Crystal record: CdRuP2 (R3m)

The starting structure is that of InP (F-43m), with In replaced by equal parts of Cd and Ru in one ordered arrangement.

We optimised the atoms and lattice with plane-wave PBEsol in GPAW, keeping the symmetry. For comparison we relaxed it with the machine-learned potential PET-MAD-S 1.6 and PBE (VASP).

Computing times, on virtual CPUs of a shared server
Method | k-points | One run
PBEsol (GPAW) | 12×12×12 | 4.4 min on 4 CPUs
PBE (VASP) | 12×12×12 | not given
MS2 (VASP) | 12×12×12 | not given
PET-MAD-S 1.6 | n/a | under 1 s on 1 CPU
One run is the wall time to compute the 4-atom cell from scratch, at fixed geometry with those k-points, plus any analysis of its bands, orbitals and charges, which differs between methods.

A machine-learned potential finds that this structure, once disturbed, distorts and gains at least 32 meV per atom. The density of states is a broadened average over interpolated bands, and can be 20% or more from the value at the Fermi level itself. The formation energy's elemental references include orthorhombic P. The Fermi velocity is from interpolated bands, which at times puts it 10 to 20% too low. A review of the runs doubts the density of states, as the average over energy may be far from the value at the Fermi level itself, and can even change the other way.

The crystal is trigonal (R3m). Its primitive cell in fractional coordinates:
a, b, c = 3.806, 3.806, 6.826 Å; α, β, γ = 106.19°, 106.19°, 60°
P 0.891 0.891 0.673
P 0.362 0.362 0.0861
Ru 0.0048 0.0048 0.0144
Cd 0.4922 0.4922 0.4765

Method | Formation energy (eV/atom) | Volume per atom (Å³) | Density of states at E_F (states/eV per atom) | Mean Fermi velocity (10⁵ m/s)
PBEsol | 0.088 | 20.27 | 0.80 | 3.7
PET-MAD-S 1.6 | −0.046 | 20.64 | n/a | n/a
PBE | 0.065 | 21.22 | 0.84 | 3.5

It has no band gap in PBEsol, and the states at the Fermi level are mainly Ru d and P p.

At 0 K, PET-MAD-S 1.6 finds almost no stiffness against one strain. In PBEsol it is unstable against its elements.